Relaxed structures from a DFT study of Pd on Y's site in Y2O3 (Ia-3)

They can include metastable forms and reference structures, such as a clean host or a free molecule. Learned potentials proposed many of the starting structures, and made any amorphous part.

A periodic cell (O48PdY31, charge -1), relaxed in r2SCAN:
80
Lattice="0 0 -10.6087 0 10.6087 0 10.6087 0 0" pbc="T T T"
Y 8.041 2.235 -10.594
Y 7.936 7.577 -10.595
O 3.842 1.389 -9.563
O 6.834 3.895 -9.575
O 1.479 6.722 -9.571
O 9.653 1.343 -9.261
O 8.776 8.976 -9.26
O 1.058 3.816 -9.234
O 6.32 6.757 -9.222
O 4.221 9.123 -9.235
O 1.27 9.633 -9.18
O 6.702 1.036 -9.115
O 3.961 4.284 -9.09
O 9.235 6.251 -9.127
Y 5.329 2.649 -8.309
Y 10.529 7.982 -8.334
Y 2.97 0.023 -7.988
Y 2.301 5.328 -7.968
Y 7.62 5.281 -7.961
Y 8.296 10.566 -7.946
Y 0.027 2.616 -7.643
Y 5.312 7.959 -7.619
O 1.394 1.046 -6.801
O 9.247 4.238 -6.799
O 3.929 6.356 -6.797
O 6.672 9.555 -6.761
O 4.266 1.483 -6.702
O 6.361 3.795 -6.673
O 1.031 6.8 -6.697
O 9.595 9.102 -6.618
O 9.144 1.385 -6.355
O 1.505 3.927 -6.365
O 3.796 9.241 -6.367
O 6.803 6.676 -6.35
Y 2.664 2.312 -5.316
Y 7.99 2.984 -5.298
Y 0.01 5.301 -5.305
Y 5.315 5.302 -5.306
Y 2.638 7.618 -5.314
Y 7.964 8.292 -5.293
Y 0.011 10.605 -5.305
Y 5.314 10.605 -5.304
O 3.828 3.928 -4.263
O 1.486 9.217 -4.253
O 6.833 1.361 -4.242
O 9.123 6.675 -4.245
O 1.036 1.501 -3.989
O 9.596 3.8 -3.915
O 4.266 6.808 -3.937
O 6.362 9.117 -3.907
O 3.956 1.05 -3.846
O 6.699 4.247 -3.815
O 1.381 6.364 -3.81
O 9.233 9.557 -3.808
Y 5.318 2.643 -2.99
Y 10.598 7.985 -2.968
Y 2.331 0.04 -2.662
Y 3.007 5.319 -2.651
Y 8.325 5.274 -2.643
Y 7.659 10.578 -2.621
Y 0.097 2.62 -2.276
Y 5.3 7.954 -2.301
O 1.393 4.347 -1.485
O 6.665 6.318 -1.518
O 3.924 9.567 -1.495
O 9.36 0.966 -1.429
O 6.41 1.481 -1.373
O 4.306 3.842 -1.39
O 9.568 6.786 -1.376
O 1.844 1.618 -1.34
O 0.968 9.254 -1.345
O 9.148 3.88 -1.043
O 3.791 6.707 -1.036
O 6.787 9.213 -1.046
Y 2.693 3.025 -0.015
Y 0.008 5.301 0
Y 5.313 5.301 0.001
Y 2.587 8.366 -0.013
Pd 0.005 10.599 -0.003
Y 5.313 10.605 0

A periodic cell (O48PdY31, charge -1, atomic moments summing to 1.9 μB), relaxed in r2SCAN:
80
Lattice="0 0 -10.6087 0 10.6087 0 10.6087 0 0" pbc="T T T"
Y 2.649 2.982 -10.602
Y 2.628 8.329 -10.607
O 3.833 1.382 -9.56
O 6.811 3.918 -9.57
O 1.501 6.677 -9.572
O 9.085 9.201 -9.535
O 9.546 1.526 -9.206
O 1.058 3.82 -9.223
O 6.359 6.796 -9.236
O 4.278 9.122 -9.228
O 6.689 1.034 -9.117
O 3.942 4.262 -9.108
O 9.237 6.334 -9.126
O 1.412 9.533 -9.079
Y 5.322 2.647 -8.305
Y 0.006 7.986 -8.333
Y 2.994 0.004 -7.97
Y 2.313 5.309 -7.959
Y 7.625 5.298 -7.968
Y 8.341 10.607 -7.99
Y 0.017 2.636 -7.625
Y 5.319 7.963 -7.618
O 1.394 1.046 -6.787
O 9.242 4.256 -6.799
O 3.939 6.35 -6.799
O 6.696 9.567 -6.801
O 4.274 1.499 -6.677
O 6.362 3.808 -6.68
O 1.049 6.796 -6.688
O 9.583 9.114 -6.681
O 6.806 6.677 -6.353
O 3.82 9.23 -6.351
O 9.135 1.379 -6.339
O 1.511 3.929 -6.342
Y 2.658 2.299 -5.295
Y 7.976 2.989 -5.3
Y 0.009 5.301 -5.305
Y 5.313 5.301 -5.305
Y 2.652 7.612 -5.309
Y 7.97 8.303 -5.316
Y 0.009 10.606 -5.304
Y 5.314 10.605 -5.305
O 6.807 1.372 -4.258
O 3.822 3.925 -4.257
O 9.116 6.673 -4.267
O 1.493 9.223 -4.27
O 1.045 1.489 -3.929
O 9.579 3.805 -3.922
O 4.265 6.794 -3.929
O 6.354 9.103 -3.932
O 3.932 1.035 -3.808
O 6.689 4.253 -3.812
O 1.385 6.346 -3.811
O 9.233 9.555 -3.823
Y 5.309 2.639 -2.992
Y 0.003 7.966 -2.984
Y 8.314 5.292 -2.65
Y 3.002 5.304 -2.642
Y 2.286 10.604 -2.62
Y 7.634 10.599 -2.64
Y 0.012 2.615 -2.276
Y 5.305 7.955 -2.304
O 9.216 1.068 -1.53
O 1.39 4.267 -1.483
O 6.685 6.34 -1.502
O 3.938 9.568 -1.493
O 6.349 1.479 -1.381
O 4.268 3.806 -1.374
O 9.569 6.782 -1.386
O 1.081 9.076 -1.403
O 1.542 1.4 -1.074
O 6.795 9.22 -1.05
O 9.126 3.924 -1.038
O 3.817 6.683 -1.04
Y 7.999 2.272 -0.003
Y 0.009 5.301 0
Y 5.314 5.301 0
Y 7.978 7.619 -0.007
Pd 0.01 10.605 -0.001
Y 5.314 10.604 0

A periodic cell (O48PdY31, charge +1), relaxed in r2SCAN:
80
Lattice="0 0 -10.6087 0 10.6087 0 10.6087 0 0" pbc="T T T"
Pd 10.599 0.002 -10.606
Y 7.969 2.267 -10.589
Y 2.636 2.99 -10.564
O 9.237 9.314 -9.713
O 3.831 1.388 -9.567
O 6.81 3.921 -9.566
O 1.482 6.723 -9.571
O 9.704 1.368 -9.308
O 1.032 3.842 -9.22
O 6.346 6.82 -9.246
O 4.19 9.127 -9.234
O 1.285 9.716 -9.247
O 6.712 1.039 -9.114
O 3.912 4.257 -9.112
O 9.224 6.409 -9.124
Y 5.316 2.661 -8.298
Y 0.008 7.979 -8.343
Y 2.978 0.046 -7.961
Y 7.609 5.323 -7.96
Y 8.335 10.591 -7.978
Y 2.3 5.328 -7.948
Y 0.033 2.649 -7.619
Y 5.278 7.962 -7.62
O 1.376 1.043 -6.769
O 9.235 4.255 -6.818
O 3.912 6.36 -6.788
O 6.679 9.567 -6.819
O 4.247 1.498 -6.686
O 6.349 3.821 -6.687
O 1.034 6.821 -6.688
O 9.563 9.118 -6.72
O 9.113 1.376 -6.406
O 1.487 3.924 -6.351
O 6.779 6.689 -6.357
O 3.779 9.247 -6.356
Y 5.294 0.001 -5.304
Y 10.6 0.003 -5.302
Y 2.649 2.311 -5.283
Y 7.951 2.99 -5.319
Y 5.294 5.305 -5.304
Y 10.6 5.306 -5.304
Y 2.639 7.621 -5.287
Y 7.94 8.3 -5.326
O 6.808 1.364 -4.253
O 3.81 3.922 -4.25
O 9.104 6.688 -4.256
O 1.474 9.235 -4.2
O 1.028 1.496 -3.886
O 9.556 3.793 -3.919
O 4.241 6.79 -3.92
O 6.343 9.115 -3.922
O 3.91 1.045 -3.788
O 6.678 4.253 -3.819
O 1.353 6.357 -3.788
O 9.213 9.568 -3.84
Y 5.312 2.651 -2.988
Y 10.556 7.964 -2.987
Y 8.289 5.285 -2.659
Y 2.254 0.021 -2.631
Y 2.979 5.288 -2.648
Y 7.613 10.569 -2.647
Y 10.578 2.632 -2.265
Y 5.273 7.952 -2.309
O 1.365 4.202 -1.483
O 6.676 6.355 -1.495
O 3.877 9.574 -1.493
O 9.304 0.903 -1.369
O 6.398 1.486 -1.374
O 4.242 3.789 -1.363
O 9.557 6.77 -1.385
O 0.885 9.246 -1.294
O 9.105 3.89 -1.037
O 3.78 6.69 -1.044
O 6.76 9.225 -1.042
O 1.355 1.296 -0.894
Y 5.296 0.001 0.001
Y 5.294 5.305 0.001
Y 10.6 5.305 0
Y 7.952 7.624 -0.042
Y 2.622 8.343 -0.02

A periodic cell (O48PdY31, charge +3), relaxed in r2SCAN:
80
Lattice="0 0 -10.6087 0 10.6087 0 10.6087 0 0" pbc="T T T"
Pd 10.417 0.193 -10.603
Y 2.639 3.006 -10.57
Y 2.925 8.118 -10.565
O 9.173 9.419 -9.691
O 1.23 9.613 -9.747
O 3.818 1.385 -9.578
O 6.811 3.936 -9.554
O 1.519 6.727 -9.545
O 9.606 1.498 -9.334
O 6.33 6.822 -9.257
O 1.036 3.851 -9.227
O 4.238 9.124 -9.183
O 6.687 1.059 -9.123
O 3.92 4.272 -9.136
O 9.224 6.441 -9.122
Y 5.316 2.686 -8.304
Y 10.585 7.924 -8.343
Y 7.616 5.325 -7.955
Y 8.294 0.018 -7.95
Y 3.095 0.077 -7.917
Y 2.319 5.312 -7.938
Y 0.038 2.662 -7.626
Y 5.313 7.939 -7.581
O 1.383 0.951 -6.855
O 9.247 4.251 -6.844
O 3.911 6.365 -6.778
O 6.691 9.576 -6.807
O 4.262 1.478 -6.693
O 6.357 3.819 -6.697
O 1.028 6.831 -6.699
O 9.591 9.126 -6.737
O 9.154 1.372 -6.381
O 1.492 3.888 -6.361
O 6.803 6.687 -6.35
O 3.788 9.251 -6.326
Y 2.656 2.304 -5.292
Y 7.96 2.99 -5.329
Y 0.003 5.279 -5.338
Y 5.306 5.293 -5.314
Y 2.652 7.619 -5.271
Y 7.96 8.306 -5.344
Y 0.009 10.602 -5.288
Y 5.32 10.597 -5.286
O 6.818 1.359 -4.266
O 3.818 3.894 -4.282
O 9.135 6.689 -4.278
O 1.502 9.222 -4.015
O 1.059 1.493 -3.898
O 9.562 3.8 -3.943
O 4.246 6.77 -3.936
O 6.367 9.107 -3.941
O 3.912 1.024 -3.774
O 6.689 4.255 -3.82
O 1.359 6.32 -3.821
O 9.238 9.555 -3.817
Y 10.529 7.862 -3.065
Y 5.326 2.651 -3.008
Y 2.995 5.246 -2.687
Y 8.29 5.283 -2.674
Y 7.6 10.569 -2.664
Y 2.343 0.075 -2.604
Y 5.321 7.927 -2.363
Y 10.58 2.68 -2.301
O 1.366 4.228 -1.492
O 6.719 6.362 -1.504
O 3.871 9.498 -1.47
O 9.225 0.986 -1.377
O 6.365 1.481 -1.391
O 4.246 3.758 -1.384
O 9.598 6.827 -1.385
O 9.105 3.93 -1.051
O 3.874 6.602 -1.089
O 6.756 9.228 -1.063
O 1.27 1.33 -0.909
O 0.978 9.237 -0.585
Y 5.314 0.02 -0.013
Y 7.898 2.335 -0.008
Y 0 5.307 -0.009
Y 5.351 5.254 -0.03
Y 7.936 7.647 -0.047

A periodic cell (O48PdY31, charge +3, atomic moments summing to 1.8 μB), relaxed in r2SCAN:
80
Lattice="0 0 -10.6087 0 10.6087 0 10.6087 0 0" pbc="T T T"
Y 7.969 2.275 -10.592
Y 2.652 2.994 -10.562
O 9.255 9.331 -9.745
O 3.838 1.388 -9.566
O 6.82 3.916 -9.566
O 1.492 6.726 -9.572
O 9.74 1.351 -9.332
O 1.277 9.74 -9.258
O 1.042 3.839 -9.223
O 6.357 6.816 -9.25
O 4.19 9.126 -9.237
O 6.725 1.038 -9.118
O 3.921 4.255 -9.115
O 9.234 6.418 -9.127
Y 5.327 2.662 -8.296
Y 0.017 7.97 -8.336
Y 2.991 0.048 -7.958
Y 7.629 5.324 -7.962
Y 8.332 10.59 -7.972
Y 2.313 5.328 -7.95
Y 0.047 2.653 -7.617
Y 5.284 7.959 -7.632
O 1.387 1.045 -6.771
O 9.245 4.25 -6.819
O 3.922 6.357 -6.794
O 6.691 9.564 -6.825
O 4.254 1.495 -6.689
O 6.357 3.818 -6.688
O 1.043 6.822 -6.695
O 9.569 9.116 -6.73
O 9.124 1.373 -6.42
O 1.495 3.922 -6.356
O 6.79 6.686 -6.361
O 3.791 9.247 -6.36
Y 5.303 0 -5.306
Y 10.607 0 -5.306
Y 2.66 2.315 -5.282
Y 7.959 2.979 -5.326
Y 5.303 5.304 -5.307
Y 10.607 5.304 -5.307
Y 2.648 7.629 -5.288
Y 7.946 8.294 -5.331
O 6.816 1.361 -4.253
O 3.816 3.923 -4.253
O 9.111 6.685 -4.258
O 1.482 9.235 -4.194
O 1.038 1.493 -3.883
O 9.563 3.786 -3.919
O 4.249 6.79 -3.926
O 6.353 9.113 -3.925
O 3.915 1.044 -3.789
O 6.684 4.25 -3.821
O 1.36 6.358 -3.795
O 9.219 9.563 -3.843
Y 5.323 2.649 -2.982
Y 10.558 7.955 -2.998
Y 2.977 5.284 -2.652
Y 8.293 5.279 -2.664
Y 7.615 10.56 -2.656
Y 2.274 0.017 -2.642
Y 10.588 2.639 -2.278
Y 5.279 7.947 -2.318
O 1.372 4.191 -1.485
O 6.685 6.354 -1.498
O 3.881 9.57 -1.496
O 9.329 0.869 -1.355
O 6.416 1.483 -1.376
O 4.249 3.792 -1.364
O 9.563 6.769 -1.391
O 0.869 9.253 -1.282
O 9.114 3.882 -1.041
O 3.785 6.692 -1.048
O 6.769 9.22 -1.048
O 1.353 1.279 -0.87
Y 7.955 7.615 -0.051
Pd 0.002 0 -0.004
Y 5.303 -0.001 -0.002
Y 5.303 5.304 -0.003
Y 10.607 5.304 -0.002
Y 2.638 8.333 -0.02

A periodic cell (O48PdY31, charge -3), relaxed in r2SCAN:
80
Lattice="0 0 -10.6087 0 10.6087 0 10.6087 0 0" pbc="T T T"
Y 2.639 2.981 -10.572
Y 7.947 7.609 -10.603
Y 2.613 8.317 -10.572
Pd 1.2 0.255 -10.262
O 3.941 1.454 -9.57
O 6.784 3.914 -9.592
O 1.473 6.653 -9.569
O 8.88 9.062 -9.353
O 1.05 3.843 -9.219
O 6.324 6.765 -9.23
O 4.311 9.138 -9.222
O 6.663 1.011 -9.132
O 9.343 1.707 -9.099
O 3.936 4.282 -9.09
O 9.205 6.256 -9.145
O 1.425 9.358 -8.834
Y 5.344 2.641 -8.318
Y 10.519 7.952 -8.297
Y 2.994 0.047 -8.009
Y 8.324 0.025 -8.01
Y 2.291 5.314 -7.965
Y 7.609 5.268 -7.977
Y 0.008 2.611 -7.653
Y 5.322 7.98 -7.62
O 1.398 1.047 -6.765
O 9.226 4.253 -6.791
O 3.931 6.351 -6.806
O 6.682 9.585 -6.785
O 4.271 1.515 -6.677
O 6.359 3.808 -6.669
O 1.016 6.77 -6.687
O 9.567 9.105 -6.628
O 6.797 6.674 -6.357
O 3.823 9.223 -6.353
O 9.136 1.378 -6.284
O 1.512 3.928 -6.34
Y 2.634 2.286 -5.291
Y 7.973 2.983 -5.29
Y 5.299 5.299 -5.307
Y 10.604 5.28 -5.321
Y 2.632 7.614 -5.342
Y 7.953 8.309 -5.31
Y 0.001 10.601 -5.304
Y 5.284 10.601 -5.312
O 6.761 1.378 -4.285
O 3.798 3.932 -4.259
O 9.085 6.65 -4.293
O 1.479 9.213 -4.329
O 6.323 9.094 -3.951
O 1.027 1.48 -3.949
O 9.569 3.82 -3.928
O 1.38 6.315 -3.854
O 4.252 6.8 -3.942
O 3.903 1.017 -3.818
O 6.668 4.252 -3.808
O 9.216 9.541 -3.808
Y 5.269 2.629 -3
Y 0.001 7.933 -3.018
Y 7.612 0.01 -2.658
Y 8.299 5.297 -2.65
Y 2.988 5.326 -2.632
Y 2.281 10.533 -2.606
Y 10.606 2.626 -2.305
Y 5.3 7.955 -2.308
O 9.085 1.242 -1.72
O 1.258 8.819 -1.554
O 1.386 4.314 -1.482
O 6.659 6.316 -1.515
O 3.989 9.562 -1.527
O 6.274 1.471 -1.404
O 4.256 3.821 -1.386
O 9.538 6.797 -1.401
O 1.639 1.522 -1.242
O 6.808 9.211 -1.071
O 9.114 3.969 -1.039
O 3.824 6.686 -1.026
Y 7.997 2.276 -0.047
Y 0.001 5.31 -0.016
Y 5.292 5.293 -0.004
Y 5.309 10.607 -0.013

A periodic cell (O48PdY31, charge -2, atomic moments summing to 1 μB), relaxed in r2SCAN:
80
Lattice="0 0 -10.6087 0 10.6087 0 10.6087 0 0" pbc="T T T"
Y 2.627 2.968 -10.607
O 3.806 1.383 -9.557
O 6.766 3.934 -9.572
O 1.492 6.664 -9.573
O 9.04 9.227 -9.508
O 1.049 3.82 -9.22
O 6.354 6.799 -9.236
O 4.297 9.128 -9.221
O 6.623 1.024 -9.114
O 3.923 4.265 -9.113
O 9.226 6.338 -9.13
O 1.431 9.502 -9.084
O 9.274 1.816 -9.011
Y 5.296 2.645 -8.307
Y 10.598 8.016 -8.347
Y 8.325 0.062 -7.997
Y 2.298 5.311 -7.965
Y 7.615 5.291 -7.972
Y 2.974 10.607 -7.981
Y 10.595 2.668 -7.596
Y 5.323 7.976 -7.62
O 1.381 1.053 -6.795
O 9.221 4.288 -6.767
O 3.935 6.349 -6.811
O 6.693 9.584 -6.797
O 4.26 1.503 -6.672
O 6.347 3.81 -6.681
O 1.032 6.805 -6.703
O 9.571 9.128 -6.685
O 6.8 6.681 -6.355
O 3.822 9.228 -6.356
O 9.127 1.386 -6.261
O 1.514 3.948 -6.328
Y 5.303 -0.001 -5.307
Y 10.607 0 -5.306
Y 2.639 2.292 -5.292
Y 7.966 2.997 -5.285
Y 5.303 5.304 -5.308
Y 10.607 5.304 -5.307
Y 2.64 7.611 -5.328
Y 7.968 8.316 -5.323
O 1.479 9.222 -4.353
O 6.784 1.38 -4.258
O 3.806 3.927 -4.258
O 9.091 6.66 -4.285
O 1.036 1.481 -3.928
O 9.575 3.804 -3.911
O 4.26 6.797 -3.933
O 6.347 9.105 -3.941
O 3.913 1.025 -3.817
O 6.67 4.259 -3.803
O 1.385 6.32 -3.847
O 9.225 9.555 -3.819
Y 5.284 2.633 -2.994
Y 0.011 7.94 -3.018
Y 7.632 0.002 -2.633
Y 2.99 5.318 -2.642
Y 8.308 5.296 -2.648
Y 2.282 10.545 -2.618
Y 0.006 2.591 -2.267
Y 5.309 7.963 -2.306
O 1.332 8.792 -1.603
O 9.175 1.105 -1.529
O 1.38 4.269 -1.484
O 6.684 6.344 -1.501
O 3.983 9.584 -1.499
O 6.309 1.48 -1.393
O 4.251 3.809 -1.378
O 9.556 6.788 -1.393
O 1.566 1.381 -1.107
O 6.801 9.225 -1.058
O 9.115 3.945 -1.04
O 3.841 6.673 -1.041
Pd -0.001 -0.001 -0.004
Y 5.304 -0.001 -0.002
Y 7.965 2.31 -0.002
Y -0.001 5.304 -0.002
Y 5.304 5.304 -0.002
Y 7.979 7.641 -0.005
Y 2.642 8.297 -0.003

A periodic cell (O48PdY31, atomic moments summing to 1 μB), relaxed in r2SCAN:
80
Lattice="0 0 -10.6087 0 10.6087 0 10.6087 0 0" pbc="T T T"
Y 8.01 2.253 -10.593
Y 2.663 3.001 -10.6
O 3.845 1.391 -9.564
O 6.828 3.911 -9.571
O 1.49 6.722 -9.57
O 9.052 9.175 -9.523
O 9.683 1.37 -9.289
O 1.052 3.831 -9.229
O 6.346 6.798 -9.234
O 4.215 9.125 -9.234
O 1.293 9.673 -9.209
O 6.714 1.037 -9.116
O 3.945 4.272 -9.103
O 9.236 6.338 -9.122
Y 5.329 2.656 -8.304
Y 10.589 7.98 -8.342
Y 2.984 0.035 -7.975
Y 2.309 5.326 -7.959
Y 7.622 5.302 -7.961
Y 8.329 10.572 -7.971
Y 0.037 2.634 -7.632
Y 5.295 7.96 -7.619
O 1.392 1.044 -6.785
O 9.248 4.247 -6.811
O 3.926 6.357 -6.792
O 6.683 9.559 -6.799
O 4.264 1.492 -6.693
O 6.362 3.81 -6.68
O 1.042 6.81 -6.689
O 9.579 9.107 -6.675
O 9.137 1.379 -6.383
O 1.503 3.926 -6.357
O 6.797 6.682 -6.354
O 3.795 9.245 -6.36
Y 0.006 -0.001 -5.305
Y 5.31 0 -5.305
Y 2.664 2.312 -5.3
Y 7.977 2.986 -5.312
Y 0.006 5.304 -5.305
Y 5.31 5.304 -5.305
Y 2.644 7.622 -5.298
Y 7.957 8.297 -5.31
O 6.826 1.364 -4.25
O 3.825 3.926 -4.256
O 9.118 6.683 -4.252
O 1.486 9.229 -4.226
O 1.042 1.503 -3.935
O 9.579 3.798 -3.921
O 4.259 6.799 -3.929
O 6.356 9.117 -3.918
O 3.938 1.05 -3.811
O 6.695 4.251 -3.819
O 1.373 6.361 -3.8
O 9.228 9.564 -3.826
Y 5.325 2.649 -2.992
Y 10.584 7.975 -2.979
Y 8.312 5.282 -2.651
Y 2.292 0.036 -2.639
Y 2.999 5.307 -2.649
Y 7.638 10.575 -2.635
Y 0.031 2.628 -2.268
Y 5.292 7.953 -2.305
O 1.385 4.271 -1.488
O 6.676 6.337 -1.508
O 3.906 9.57 -1.496
O 9.329 0.935 -1.4
O 6.405 1.483 -1.375
O 4.275 3.811 -1.376
O 9.569 6.779 -1.382
O 0.938 9.238 -1.323
O 1.569 1.434 -1.087
O 9.132 3.888 -1.039
O 3.793 6.697 -1.039
O 6.777 9.219 -1.047
Pd 0.01 0.001 -0.001
Y 5.31 0 -0.001
Y 0.006 5.305 -0.001
Y 5.31 5.304 -0.001
Y 7.957 7.607 -0.011
Y 2.612 8.356 -0.018

A periodic cell (O48PdY31, charge +2, atomic moments summing to 0.9 μB), relaxed in r2SCAN:
80
Lattice="0 0 -10.6087 0 10.6087 0 10.6087 0 0" pbc="T T T"
Y 5.296 0 -10.607
Y 7.962 2.275 -10.59
Y 2.645 2.995 -10.56
Y 10.599 5.305 -10.608
Pd 10.601 10.607 -10.608
O 9.246 9.328 -9.737
O 3.829 1.388 -9.566
O 6.812 3.919 -9.566
O 1.486 6.723 -9.571
O 9.727 1.354 -9.325
O 1.274 9.731 -9.257
O 1.033 3.84 -9.22
O 6.349 6.817 -9.247
O 4.188 9.126 -9.234
O 6.717 1.041 -9.115
O 3.912 4.256 -9.113
O 9.227 6.417 -9.125
Y 5.32 2.664 -8.294
Y 0.015 7.972 -8.337
Y 2.982 0.045 -7.957
Y 7.615 5.322 -7.958
Y 8.327 10.592 -7.969
Y 2.304 5.329 -7.946
Y 0.039 2.654 -7.613
Y 5.28 7.958 -7.623
O 1.38 1.044 -6.767
O 9.239 4.253 -6.815
O 3.913 6.358 -6.791
O 6.684 9.568 -6.82
O 4.247 1.496 -6.687
O 6.349 3.82 -6.686
O 1.033 6.822 -6.693
O 9.561 9.116 -6.728
O 9.116 1.374 -6.415
O 1.487 3.923 -6.353
O 6.783 6.688 -6.358
O 3.783 9.247 -6.358
Y 5.295 0.001 -5.306
Y 10.602 0.001 -5.305
Y 2.654 2.314 -5.28
Y 7.95 2.985 -5.321
Y 5.296 5.306 -5.305
Y 10.601 5.305 -5.304
Y 2.642 7.624 -5.287
Y 7.938 8.295 -5.328
O 6.808 1.362 -4.252
O 3.812 3.922 -4.251
O 9.106 6.687 -4.256
O 1.477 9.236 -4.194
O 1.03 1.493 -3.88
O 9.559 3.788 -3.916
O 4.243 6.792 -3.921
O 6.346 9.116 -3.92
O 3.909 1.042 -3.788
O 6.679 4.251 -3.82
O 1.353 6.358 -3.791
O 9.213 9.567 -3.842
Y 5.312 2.651 -2.983
Y 10.553 7.957 -2.994
Y 2.976 5.287 -2.651
Y 8.287 5.281 -2.663
Y 7.61 10.562 -2.654
Y 2.263 0.019 -2.638
Y 10.581 2.639 -2.27
Y 5.272 7.947 -2.312
O 1.365 4.193 -1.484
O 6.679 6.354 -1.495
O 3.875 9.571 -1.492
O 6.409 1.485 -1.374
O 4.244 3.793 -1.361
O 9.558 6.769 -1.388
O 9.318 0.875 -1.35
O 0.868 9.254 -1.283
O 9.106 3.884 -1.041
O 3.78 6.691 -1.043
O 6.762 9.222 -1.042
O 1.344 1.281 -0.868
Y 5.296 5.306 0.001
Y 7.947 7.614 -0.047
Y 2.631 8.335 -0.016

A periodic cell (O48PdY31, charge -1), relaxed in r2SCAN:
80
Lattice="0 0 -10.6087 0 10.6087 0 10.6087 0 0" pbc="T T T"
Y 2.636 2.987 -10.602
Y 0.005 5.342 -10.595
Y 5.285 5.336 -10.596
Y 7.958 7.615 -10.584
Y 2.708 8.372 -10.569
Y 5.342 10.533 -10.572
O 3.894 1.348 -9.729
O 6.78 3.921 -9.585
O 9.159 9.245 -9.564
O 1.509 6.76 -9.548
O 4.47 8.881 -9.404
O 9.553 1.523 -9.241
O 1.014 3.846 -9.23
O 6.403 6.742 -9.211
O 6.71 1.038 -9.115
O 3.901 4.255 -9.128
O 9.271 6.386 -9.07
O 1.461 9.814 -9.117
Y 5.289 2.635 -8.364
Y 0.057 8.031 -8.291
Pd 2.668 0.666 -8.153
Y 8.319 0.005 -7.956
Y 2.284 5.307 -7.954
Y 7.615 5.297 -7.962
Y 0.01 2.626 -7.618
Y 5.262 7.977 -7.598
O 4.047 1.566 -6.844
O 9.229 4.237 -6.804
O 3.904 6.285 -6.802
O 6.703 9.579 -6.826
O 1.303 0.941 -6.702
O 6.327 3.76 -6.698
O 1.027 6.8 -6.683
O 9.556 9.099 -6.67
O 9.11 1.371 -6.338
O 1.464 3.913 -6.347
O 6.793 6.652 -6.337
O 3.978 9.056 -6.134
Y 5.247 10.587 -5.386
Y 2.6 2.295 -5.297
Y 7.946 2.989 -5.308
Y 5.283 5.277 -5.319
Y 10.586 5.313 -5.312
Y 2.664 7.6 -5.292
Y 7.924 8.292 -5.308
Y 10.576 10.57 -5.261
O 6.772 1.385 -4.288
O 3.788 3.903 -4.263
O 9.098 6.679 -4.254
O 1.469 9.207 -4.232
O 6.325 9.14 -3.952
O 3.905 1.045 -3.865
O 1.006 1.488 -3.914
O 9.551 3.82 -3.926
O 4.268 6.745 -3.91
O 6.669 4.252 -3.808
O 1.354 6.32 -3.792
O 9.203 9.532 -3.79
Y 5.286 2.631 -3
Y 10.605 7.949 -2.973
Y 7.589 0.008 -2.673
Y 2.307 10.603 -2.659
Y 2.996 5.299 -2.64
Y 8.281 5.307 -2.647
Y 10.597 2.675 -2.306
Y 5.299 7.958 -2.328
O 9.221 1.071 -1.517
O 1.37 4.276 -1.472
O 6.672 6.349 -1.487
O 3.939 9.58 -1.533
O 6.348 1.483 -1.392
O 4.256 3.812 -1.376
O 9.549 6.801 -1.364
O 1.034 9.136 -1.363
O 1.486 1.405 -1.082
O 3.79 6.697 -1.051
O 6.844 9.209 -1.083
O 9.113 3.953 -1.028
Y 0.026 0.049 -0.006
Y 7.942 2.311 -0.019

A periodic cell (O48PdY31, charge +1), relaxed in r2SCAN:
80
Lattice="0 0 -10.6087 0 10.6087 0 10.6087 0 0" pbc="T T T"
Y 0.046 0.054 -10.595
Y 7.961 7.635 -10.604
Y 2.668 8.338 -10.587
O 6.784 3.934 -9.573
O 1.495 6.714 -9.566
O 9.193 9.248 -9.569
O 3.615 1.332 -9.514
O 9.561 1.5 -9.237
O 1.022 3.839 -9.247
O 6.301 6.841 -9.239
O 6.672 1.058 -9.133
O 3.914 4.243 -9.131
O 9.218 6.373 -9.105
O 4.255 9.299 -9.11
O 1.549 9.63 -9.02
Y 5.29 2.645 -8.328
Y 0.033 7.963 -8.287
Pd 3.07 -0.001 -7.968
Y 2.303 5.302 -7.966
Y 7.607 5.302 -7.967
Y 8.309 10.605 -7.966
Y 0.033 2.64 -7.646
Y 5.289 7.959 -7.605
O 1.556 0.971 -6.91
O 4.256 1.301 -6.825
O 9.219 4.23 -6.828
O 3.914 6.36 -6.802
O 6.673 9.545 -6.799
O 6.3 3.76 -6.695
O 1.021 6.763 -6.686
O 9.562 9.101 -6.695
O 9.195 1.354 -6.364
O 1.496 3.888 -6.366
O 6.786 6.67 -6.36
O 3.629 9.268 -6.416
Y 2.67 2.265 -5.345
Y 7.962 2.967 -5.329
Y 5.296 5.3 -5.311
Y 10.596 5.276 -5.311
Y 2.606 7.589 -5.311
Y 7.966 8.283 -5.311
Y 0.044 10.549 -5.336
Y 5.302 10.56 -5.312
O 6.781 1.348 -4.299
O 3.808 3.907 -4.289
O 9.119 6.674 -4.261
O 1.494 9.207 -4.222
O 1.06 1.486 -3.999
O 3.933 1.028 -3.857
O 9.544 3.794 -3.948
O 4.246 6.803 -3.937
O 6.347 9.098 -3.931
O 6.68 4.245 -3.834
O 1.359 6.332 -3.817
O 9.248 9.568 -3.835
Y 5.301 2.65 -3.02
Y 10.606 7.948 -2.98
Y 2.989 5.301 -2.662
Y 8.287 5.301 -2.662
Y 2.316 10.606 -2.661
Y 7.622 10.607 -2.663
Y 10.605 2.654 -2.345
Y 5.3 7.951 -2.304
O 9.247 1.036 -1.488
O 1.359 4.271 -1.505
O 6.68 6.358 -1.491
O 3.932 9.575 -1.467
O 6.347 1.504 -1.391
O 4.246 3.8 -1.388
O 9.544 6.809 -1.376
O 1.06 9.117 -1.326
O 1.492 1.397 -1.102
O 9.119 3.928 -1.062
O 3.805 6.697 -1.036
O 6.78 9.256 -1.025
Y 5.304 0.039 -0.012
Y 7.966 2.32 -0.013
Y 2.607 3.013 -0.013
Y 5.294 5.303 -0.014
Y 10.594 5.326 -0.012
